Relaxed structures: Sr2ZrSnO6

The crystal structure of Sr2ZrSnO6 was changed from Pmm2 to Fm-3m, I4/m or P4mm. The composition was held, and the atoms and the lattice relaxed within each structure's symmetry.

Sr2ZrSnO6 (P4mm), unstable to distortion according to a learned potential, relaxed in PBEsol (VASP):
{"group": "P4mm", "cell": {"a": 4.111, "c": 8.155}, "sites": [["O", "1a", 0, 0, 0.4887], ["O", "1a", 0, 0, 0.994], ["O", "2c", 0, 0.5, 0.2433], ["O", "2c", 0, 0.5, 0.7435], ["Sn", "1a", 0, 0, 0.2408], ["Sr", "1b", 0.5, 0.5, 0.483], ["Sr", "1b", 0.5, 0.5, 0.9913], ["Zr", "1a", 0, 0, 0.7406]]}
